Relaxed structures: Rh2Pd

Films of Rh2Pd with (0001) faces were cut to different thicknesses. Each has the bulk's composition, and bare surfaces. Indices refer to the conventional cell of the ordered crystal (P-3m1). On the cubic axes of the simpler crystal in which Rh and Pd aren't told apart, (0001) is of the type {111}. The in-plane lattice was held at the bulk's, and all atoms relaxed.

Rh2Pd (P-3m1), relaxed in r2SCAN:
{"group": "P-3m1", "cell": {"a": 2.713, "c": 6.638}, "sites": [["Pd", "1a", 0, 0, 0], ["Rh", "2d", "1/3", "2/3", 0.3397]]}

Rh2Pd (P-3m1), relaxed in r2SCAN+SOC:
{"group": "P-3m1", "cell": {"a": 2.714, "c": 6.64}, "sites": [["Pd", "1a", 0, 0, 0], ["Rh", "2d", "1/3", "2/3", 0.3397]]}

The (0001) surface of Rh2Pd (P-3m1), 6.6 Å film, relaxed in r2SCAN:
3
Lattice="2.7132 0 0 -1.3566 2.3497 0 0 0 17.4721" pbc="T T F"
Rh 1.357 0.783 6.554
Pd 0 0 8.736
Rh 0 1.566 10.918

The (0001) surface of Rh2Pd (P-3m1), 6.6 Å film, relaxed in PBEsol:
3
Lattice="2.6972 0 0 -1.3486 2.3358 0 0 0 17.4721" pbc="T T F"
Rh 1.349 0.779 6.57
Pd 0 0 8.736
Rh 0 1.557 10.902

The (0001) surface of Rh2Pd (P-3m1), 6.6 Å film, relaxed in r2SCAN+SOC:
3
Lattice="2.7137 0 0 -1.3569 2.3501 0 0 0 17.4721" pbc="T T F"
Rh 1.357 0.783 6.551
Pd 0 0 8.736
Rh 0 1.567 10.921

The (0001) surface of Rh2Pd (P-3m1), 13.2 Å film, relaxed in r2SCAN:
6
Lattice="2.7132 0 0 -1.3566 2.3497 0 0 0 24.0655" pbc="T T F"
Rh 1.357 0.783 6.531
Pd 0 0 8.736
Rh 0 1.566 10.963
Rh 1.357 0.783 13.102
Pd 0 0 15.329
Rh 0 1.566 17.535

The (0001) surface of Rh2Pd (P-3m1), 13.2 Å film, relaxed in PBEsol:
6
Lattice="2.6972 0 0 -1.3486 2.3358 0 0 0 24.0655" pbc="T T F"
Rh 1.349 0.779 6.567
Pd 0 0 8.755
Rh 0 1.557 10.967
Rh 1.349 0.779 13.099
Pd 0 0 15.31
Rh 0 1.557 17.499

The (0001) surface of Rh2Pd (P-3m1), 13.2 Å film, relaxed in r2SCAN+SOC:
6
Lattice="2.7137 0 0 -1.3569 2.3501 0 0 0 24.0655" pbc="T T F"
Rh 1.357 0.783 6.527
Pd 0 0 8.734
Rh 0 1.567 10.963
Rh 1.357 0.783 13.103
Pd 0 0 15.331
Rh 0 1.567 17.539

The (0001) surface of Rh2Pd (P-3m1), 19.8 Å film, relaxed in r2SCAN:
9
Lattice="2.7132 0 0 -1.3566 2.3497 0 0 0 30.6589" pbc="T T F"
Rh 1.357 0.783 6.51
Pd 0 0 8.714
Rh 0 1.566 10.941
Rh 1.357 0.783 13.077
Pd 0 0 15.329
Rh 0 1.566 17.582
Rh 1.357 0.783 19.718
Pd 0 0 21.944
Rh 0 1.566 24.149

The (0001) surface of Rh2Pd (P-3m1), 19.8 Å film, relaxed in PBEsol:
9
Lattice="2.6972 0 0 -1.3486 2.3358 0 0 0 30.6589" pbc="T T F"
Rh 1.349 0.779 6.568
Pd 0 0 8.754
Rh 0 1.557 10.966
Rh 1.349 0.779 13.095
Pd 0 0 15.329
Rh 0 1.557 17.564
Rh 1.349 0.779 19.693
Pd 0 0 21.905
Rh 0 1.557 24.091

The (0001) surface of Rh2Pd (P-3m1), 19.8 Å film, relaxed in r2SCAN+SOC:
9
Lattice="2.7137 0 0 -1.3569 2.3501 0 0 0 30.6589" pbc="T T F"
Rh 1.357 0.783 6.504
Pd 0 0 8.711
Rh 0 1.567 10.939
Rh 1.357 0.783 13.076
Pd 0 0 15.329
Rh 0 1.567 17.583
Rh 1.357 0.783 19.72
Pd 0 0 21.948
Rh 0 1.567 24.154
